Orthorhombic HfZrW2Cr2 from first principles

This crystal was modelled from HfZrW2Mo2 (Imm2; itself made from ZrMo2 by substitution) by replacing Mo by Cr.

Method
Structure relaxed by PBEsol in the program VASP. Relaxed separately: the machine-learned potential SevenNet-0.

Computing times, on virtual CPUs of a shared server
Method | k-points | One run
PBEsol (VASP) | 9×9×9 | 3.2 min on 2 CPUs
revTPSS (VASP) | 9×9×9 | 8.2 min on 2 CPUs
SevenNet-0 | n/a | under 1 s on 1 CPU
One run is the wall time to compute the 6-atom cell from scratch, at fixed geometry with those k-points, plus any analysis of its bands, orbitals and charges, which differs between methods.

The density of states is a broadened average over interpolated bands, and can be 20% or more from the value at the Fermi level itself. The properties listed below are for a state with no moment on Cr.

Structure
data_HfZrW2Cr2
_symmetry_space_group_name_H-M 'Imm2'
_symmetry_Int_Tables_number 44
_cell_length_a 5.106
_cell_length_b 5.27
_cell_length_c 7.246
_cell_angle_alpha 90
_cell_angle_beta 90
_cell_angle_gamma 90
loop_
_atom_site_label
_atom_site_fract_x
_atom_site_fract_y
_atom_site_fract_z
Zr1 0 0 0.4977
Cr1 0.2501 0 0.125
Hf1 0 0.5 0.2521
W1 0 0.2499 0.8751

Properties
Property | Method and value
Formation energy (eV/atom) | PBEsol gives −0.091, SevenNet-0 gives −0.210
Volume per atom (Å³) | PBEsol gives 16.25, SevenNet-0 gives 16.91
Bulk modulus (GPa) | SevenNet-0 gives 198
Density of states at E_F (states/eV per atom) | PBEsol gives 0.54

It has no band gap in PBEsol.

Stability
At 0 K, SevenNet-0 finds no imaginary vibration in a supercell of 48 atoms.